Relaxed structures: TcBr3

One point defect at a time was put into TcBr3: Br vacancy (site 1 of 4); Br vacancy (site 3 of 4); Tc vacancy. The perfect cell has 32 atoms. Its lattice was held, and the atoms relaxed.

TcBr3 (Pmmn), relaxed in r2SCAN+rVV10 (our DFT code):
{"group": "Pmmn", "origin": 2, "cell": {"a": 6.007, "b": 11.031, "c": 6.373}, "sites": [["Br", "2a", 0.25, 0.25, 0.915], ["Br", "2b", 0.25, 0.75, 0.4528], ["Br", "4e", 0.25, 0.0856, 0.4063], ["Br", "4e", 0.25, 0.5979, 0.9091], ["Tc", "4f", 0.0229, 0.25, 0.2429]]}

TcBr3 (Pmmn), relaxed in rVV10 (our DFT code):
{"group": "Pmmn", "origin": 2, "cell": {"a": 6.108, "b": 11.058, "c": 6.384}, "sites": [["Br", "2a", 0.25, 0.25, 0.9095], ["Br", "2b", 0.25, 0.75, 0.4488], ["Br", "4e", 0.25, 0.0832, 0.408], ["Br", "4e", 0.25, 0.5958, 0.912], ["Tc", "4f", 0.0226, 0.25, 0.2423]]}

TcBr3 (Pmmn), relaxed in optB88-vdW (CP2K):
{"group": "Pmmn", "origin": 2, "cell": {"a": 6.055, "b": 11.173, "c": 6.459}, "sites": [["Br", "2a", 0.25, 0.25, 0.9106], ["Br", "2b", 0.25, 0.75, 0.4531], ["Br", "4e", 0.25, 0.0837, 0.4064], ["Br", "4e", 0.25, 0.5975, 0.9106], ["Tc", "4f", 0.0245, 0.25, 0.2417]]}

A neutral Br vacancy (site 1 of 4) in TcBr3 (Pmmn), 32-atom cell, relaxed in r2SCAN+rVV10 (our DFT code):
{"group": "Amm2", "cell": {"a": 11.031, "b": 12.015, "c": 12.745}, "sites": [["Br", "2a", 0, 0, 0.0242], ["Br", "2a", 0, 0, 0.5227], ["Br", "2b", 0.5, 0, 0.2927], ["Br", "4c", 0.151, 0, 0.2937], ["Br", "4c", 0.1524, 0, 0.7965], ["Br", "4c", 0.3343, 0, 0.5227], ["Br", "4c", 0.3404, 0, 0.0584], ["Br", "4d", 0, 0.2492, 0.7076], ["Br", "4e", 0.5, 0.2395, 0.9726], ["Br", "8f", 0.1639, 0.2499, 0.4539], ["Br", "8f", 0.3505, 0.2313, 0.7095], ["Tc", "4d", 0, 0.1366, 0.8721], ["Tc", "4d", 0, 0.1367, 0.3711], ["Tc", "4e", 0.5, 0.0915, 0.6261], ["Tc", "4e", 0.5, 0.1206, 0.1351]]}

A neutral Br vacancy (site 1 of 4) in TcBr3 (Pmmn), 32-atom cell, relaxed in rVV10 (our DFT code):
{"group": "Amm2", "cell": {"a": 11.058, "b": 12.217, "c": 12.769}, "sites": [["Br", "2a", 0, 0, 0.0264], ["Br", "2a", 0, 0, 0.5249], ["Br", "2b", 0.5, 0, 0.2946], ["Br", "4c", 0.1531, 0, 0.2922], ["Br", "4c", 0.1547, 0, 0.7953], ["Br", "4c", 0.332, 0, 0.5235], ["Br", "4c", 0.3385, 0, 0.0555], ["Br", "4d", 0, 0.2491, 0.705], ["Br", "4e", 0.5, 0.2398, 0.9702], ["Br", "8f", 0.1663, 0.2498, 0.4552], ["Br", "8f", 0.3487, 0.2317, 0.7111], ["Tc", "4d", 0, 0.1365, 0.8721], ["Tc", "4d", 0, 0.1365, 0.3709], ["Tc", "4e", 0.5, 0.0922, 0.6275], ["Tc", "4e", 0.5, 0.1209, 0.1346]]}

A neutral Br vacancy (site 1 of 4) in TcBr3 (Pmmn), 32-atom cell, relaxed in optB88-vdW (CP2K):
{"group": "Amm2", "cell": {"a": 11.173, "b": 12.11, "c": 12.917}, "sites": [["Br", "2a", 0, 0, 0.0243], ["Br", "2a", 0, 0, 0.5232], ["Br", "2b", 0.5, 0, 0.2942], ["Br", "4c", 0.1515, 0, 0.2937], ["Br", "4c", 0.1528, 0, 0.7958], ["Br", "4c", 0.3338, 0, 0.5233], ["Br", "4c", 0.3375, 0, 0.0583], ["Br", "4d", 0, 0.2494, 0.7058], ["Br", "4e", 0.5, 0.2386, 0.9722], ["Br", "8f", 0.166, 0.25, 0.4542], ["Br", "8f", 0.3502, 0.2323, 0.71], ["Tc", "4d", 0, 0.1374, 0.8717], ["Tc", "4d", 0, 0.1374, 0.3711], ["Tc", "4e", 0.5, 0.0929, 0.6265], ["Tc", "4e", 0.5, 0.12, 0.1346]]}

A neutral Br vacancy (site 3 of 4) in TcBr3 (Pmmn), 32-atom cell, relaxed in r2SCAN+rVV10 (our DFT code):
31
Lattice="-6.0075 0 -6.3725 6.0075 0 -6.3725 0 -11.0315 0" pbc="T T T"
Br -0.147 -3.83 -12.204
Br 0.007 -0.028 -12.216
Br 0.249 -7.263 -12.068
Br 0.222 -5.567 -9.235
Br 0.003 -1.788 -8.98
Br 0.005 -9.195 -8.948
Tc -1.362 -11.012 -7.939
Tc 1.366 -11.016 -7.924
Br -3.004 -5.228 -7.058
Br -3.004 -9.343 -6.952
Br 3.004 -1.673 -6.993
Br -3.004 -1.643 -7
Br 3.004 -9.357 -6.924
Br 3.004 -5.74 -6.774
Br 0.147 -3.83 -5.831
Br -0.007 -0.028 -5.844
Br -0.249 -7.263 -5.695
Tc 1.555 -5.636 -4.766
Tc 4.452 -5.636 -4.766
Tc -4.101 -5.482 -4.822
Tc -1.906 -5.482 -4.822
Br -3.004 -3.403 -3.95
Br 3.004 -3.867 -3.812
Br 3.004 -7.382 -3.716
Br 3.004 -11.01 -3.507
Br -3.004 -10.93 -3.495
Br -0.222 -5.567 -2.862
Br -0.005 -9.195 -2.576
Br -0.003 -1.788 -2.607
Tc -1.366 -11.016 -1.551
Tc 1.362 -11.012 -1.566

A neutral Br vacancy (site 3 of 4) in TcBr3 (Pmmn), 32-atom cell, relaxed in rVV10 (our DFT code):
31
Lattice="-6.1084 0 -6.3845 6.1084 0 -6.3845 0 -11.0578 0" pbc="T T T"
Br -0.15 -3.814 -12.25
Br 0.006 -0.028 -12.206
Br 0.252 -7.306 -12.1
Br 0.218 -5.578 -9.225
Br 0.005 -9.189 -8.974
Br 0.004 -1.821 -9.012
Tc -1.387 -11.041 -7.951
Tc 1.392 -11.041 -7.938
Br -3.054 -5.253 -7.088
Br -3.054 -1.675 -6.997
Br 3.054 -1.702 -6.991
Br 3.054 -9.355 -6.925
Br -3.054 -9.344 -6.944
Br 3.054 -5.754 -6.832
Br 0.15 -3.814 -5.866
Br -0.006 -0.028 -5.822
Br -0.252 -7.306 -5.715
Tc 1.579 -5.645 -4.784
Tc 4.53 -5.645 -4.784
Tc -4.179 -5.505 -4.822
Tc -1.929 -5.505 -4.822
Br -3.054 -3.402 -3.93
Br 3.054 -3.838 -3.816
Br 3.054 -7.421 -3.713
Br 3.054 -11.04 -3.54
Br -3.054 -10.947 -3.531
Br -0.218 -5.578 -2.84
Br -0.005 -9.189 -2.589
Br -0.004 -1.821 -2.628
Tc -1.392 -11.041 -1.553
Tc 1.387 -11.041 -1.567

A neutral Br vacancy (site 3 of 4) in TcBr3 (Pmmn), 32-atom cell, relaxed in optB88-vdW (CP2K):
31
Lattice="-6.0548 0 -6.4587 6.0548 0 -6.4587 0 -11.1729 0" pbc="T T T"
Br -0.16 -3.877 -12.387
Br 0.008 -0.033 -12.357
Br 0.242 -7.359 -12.23
Br 0.208 -5.625 -9.358
Br 0.012 -9.291 -9.062
Br 0 -1.836 -9.111
Tc -1.364 -11.157 -8.042
Tc 1.369 -11.164 -8.026
Br -3.027 -5.296 -7.156
Br -3.027 -1.677 -7.092
Br 3.027 -1.712 -7.085
Br -3.027 -9.462 -7.038
Br 3.027 -9.485 -7.004
Br 3.027 -5.832 -6.906
Br 0.16 -3.877 -5.928
Br -0.008 -0.033 -5.899
Br -0.242 -7.359 -5.771
Tc -4.15 -5.547 -4.888
Tc -1.904 -5.547 -4.888
Tc 1.578 -5.696 -4.843
Tc 4.477 -5.696 -4.843
Br -3.027 -3.438 -4.009
Br 3.027 -3.884 -3.85
Br 3.027 -7.485 -3.761
Br 3.027 -11.151 -3.555
Br -3.027 -11.072 -3.541
Br -0.208 -5.625 -2.899
Br 0 -1.836 -2.652
Br -0.012 -9.291 -2.603
Tc -1.369 -11.164 -1.567
Tc 1.364 -11.157 -1.583

A neutral Tc vacancy in TcBr3 (Pmmn), 32-atom cell, relaxed in r2SCAN+rVV10 (our DFT code):
31
Lattice="-6.0075 0 -6.3725 6.0075 0 -6.3725 0 -11.0315 0" pbc="T T T"
Br -0.166 -7.259 -12.206
Br -0.166 -3.772 -12.206
Br -0.017 0 -12.217
Br -0.153 -5.516 -9.179
Br -0.014 -9.222 -8.965
Br -0.014 -1.809 -8.965
Tc -1.377 0 -7.925
Tc 1.356 0 -7.933
Br -3.015 -9.359 -6.954
Br 2.991 -9.36 -6.971
Br 3.026 -5.516 -6.955
Br -3.015 -1.672 -6.954
Br 2.991 -1.672 -6.971
Br -2.957 -5.516 -6.837
Br 0.086 -7.176 -5.783
Br 0.086 -3.855 -5.783
Br -0.006 0 -5.841
Tc -1.682 -5.516 -4.826
Tc 1.762 -5.516 -4.816
Tc 4.469 -5.516 -4.816
Br -2.941 -7.284 -3.804
Br -2.941 -3.748 -3.804
Br 3.029 -7.359 -3.729
Br 3.029 -3.673 -3.729
Br -3.015 0 -3.497
Br 2.992 0 -3.491
Br 0.082 -5.516 -2.896
Br -0.012 -9.226 -2.591
Br -0.012 -1.806 -2.591
Tc -1.379 0 -1.56
Tc 1.352 0 -1.553

A neutral Tc vacancy in TcBr3 (Pmmn), 32-atom cell, relaxed in rVV10 (our DFT code):
31
Lattice="-6.1084 0 -6.3845 6.1084 0 -6.3845 0 -11.0578 0" pbc="T T T"
Br -0.106 -7.298 -12.242
Br -0.106 -3.76 -12.242
Br -0.015 0 -12.212
Br -0.094 -5.529 -9.169
Br -0.014 -9.211 -8.989
Br -0.014 -1.846 -8.989
Tc -1.403 0 -7.941
Tc 1.381 0 -7.945
Br -3.068 -9.356 -6.957
Br 3.044 -9.356 -6.969
Br 3.091 -5.529 -6.959
Br -3.068 -1.702 -6.957
Br 3.044 -1.702 -6.969
Br -3.04 -5.529 -6.877
Br 0.057 -7.224 -5.813
Br 0.057 -3.833 -5.813
Br -0.009 0 -5.821
Tc -1.728 -5.529 -4.833
Tc 1.737 -5.529 -4.826
Tc 4.605 -5.529 -4.825
Br -3.031 -7.319 -3.798
Br -3.031 -3.739 -3.798
Br 3.092 -7.366 -3.74
Br 3.092 -3.692 -3.74
Br -3.068 0 -3.53
Br 3.043 0 -3.529
Br 0.055 -5.529 -2.863
Br -0.016 -9.218 -2.614
Br -0.016 -1.839 -2.614
Tc -1.404 0 -1.564
Tc 1.375 0 -1.561

A neutral Tc vacancy in TcBr3 (Pmmn), 32-atom cell, relaxed in optB88-vdW (CP2K):
31
Lattice="-6.0548 0 -6.4587 6.0548 0 -6.4587 0 -11.1729 0" pbc="T T T"
Br -0.135 -7.355 -12.373
Br -0.135 -3.818 -12.373
Br -0.013 0 -12.364
Br -0.133 -5.586 -9.3
Br -0.01 -9.318 -9.086
Br -0.01 -1.855 -9.086
Tc -1.379 0 -8.03
Tc 1.362 0 -8.033
Br 3.019 -9.472 -7.059
Br 3.019 -1.701 -7.059
Br -3.037 -9.471 -7.046
Br 3.052 -5.586 -7.044
Br -3.037 -1.702 -7.046
Br -3.003 -5.586 -6.936
Br 0.071 -7.283 -5.872
Br 0.071 -3.89 -5.872
Br -0.007 0 -5.898
Tc -1.704 -5.586 -4.891
Tc 1.75 -5.586 -4.886
Tc 4.535 -5.586 -4.885
Br -2.988 -7.379 -3.854
Br -2.988 -3.794 -3.854
Br 3.051 -7.453 -3.796
Br 3.051 -3.72 -3.796
Br -3.039 0 -3.545
Br 3.02 0 -3.543
Br 0.071 -5.586 -2.921
Br -0.012 -9.325 -2.635
Br -0.012 -1.848 -2.635
Tc -1.383 0 -1.578
Tc 1.358 0 -1.575
